Relaxed structures: ZnO

Biaxial strain was applied to ZnO in the (001) plane. Positive strain is tensile. The atoms and the rest of the lattice relaxed, so that the only stress is the imposed one.

ZnO (P42/mnm), -0.5% biaxial strain in the (001) plane, relaxed in PBE (VASP):
{"group": "P4_2/mnm", "cell": {"a": 5.594, "c": 3.303}, "sites": [["O", "4f", 0.1824, 0.8176, 0.5], ["Zn", "4g", 0.1821, 0.1821, 0.5]]}

ZnO (P42/mnm), +0.5% biaxial strain in the (001) plane, relaxed in PBE (VASP):
{"group": "P4_2/mnm", "cell": {"a": 5.651, "c": 3.271}, "sites": [["O", "4f", 0.1807, 0.8193, 0.5], ["Zn", "4g", 0.181, 0.181, 0.5]]}

ZnO (P42/mnm), +1% biaxial strain in the (001) plane, relaxed in PBE (VASP):
{"group": "P4_2/mnm", "cell": {"a": 5.679, "c": 3.256}, "sites": [["O", "4f", 0.1799, 0.8201, 0.5], ["Zn", "4g", 0.1805, 0.1805, 0.5]]}

ZnO (P42/mnm), +1% biaxial strain in the (001) plane, other dimensions held, relaxed in PBE (VASP):
{"group": "P4_2/mnm", "cell": {"a": 5.679, "c": 3.287}, "sites": [["O", "4f", 0.1807, 0.8193, 0.5], ["Zn", "4g", 0.1809, 0.1809, 0.5]]}
